Relaxed structures: BaSrCa2Sn2

Shear strain was applied to BaSrCa2Sn2 between [001] and [100]. The strain is the decrease of the right angle between them, in hundredths of a radian. Indices refer to the conventional cell of the ordered crystal (Pmn21). Only the atoms relaxed in the strained cells.

BaSrCa2Sn2 (Pmn21), +1.8% shear strain between [001] and [100], relaxed in PBEsol (VASP):
{"group": "Pc", "cell": {"a": 5.19, "b": 8.525, "c": 10.787, "beta": 117.72}, "sites": [["Ba", "2a", 0.8177, 0.268, 0.8172], ["Ca", "2a", 0.0718, 0.1054, 0.5711], ["Ca", "2a", 0.4273, 0.4013, 0.4281], ["Sn", "2a", 0.1051, 0.4854, 0.6084], ["Sn", "2a", 0.3947, 0.0249, 0.3913], ["Sr", "2a", 0.6835, 0.2272, 0.184]]}

BaSrCa2Sn2 (Pmn21), +3.6% shear strain between [001] and [100], relaxed in PBEsol (VASP):
{"group": "Pc", "cell": {"a": 5.191, "b": 8.525, "c": 10.705, "beta": 116.92}, "sites": [["Ba", "2a", 0.8183, 0.268, 0.8173], ["Ca", "2a", 0.0725, 0.1053, 0.5712], ["Ca", "2a", 0.4264, 0.4014, 0.428], ["Sn", "2a", 0.1018, 0.4855, 0.6083], ["Sn", "2a", 0.3982, 0.0248, 0.3914], ["Sr", "2a", 0.6828, 0.2271, 0.1838]]}

BaSrCa2Sn2 (Pmn21), +5.4% shear strain between [001] and [100], relaxed in PBEsol (VASP):
{"group": "Pc", "cell": {"a": 5.192, "b": 8.525, "c": 10.624, "beta": 116.11}, "sites": [["Ba", "2a", 0.8189, 0.2679, 0.8175], ["Ca", "2a", 0.0733, 0.1053, 0.5713], ["Ca", "2a", 0.4255, 0.4014, 0.4279], ["Sn", "2a", 0.0985, 0.4857, 0.6082], ["Sn", "2a", 0.4017, 0.0248, 0.3916], ["Sr", "2a", 0.6821, 0.2271, 0.1836]]}
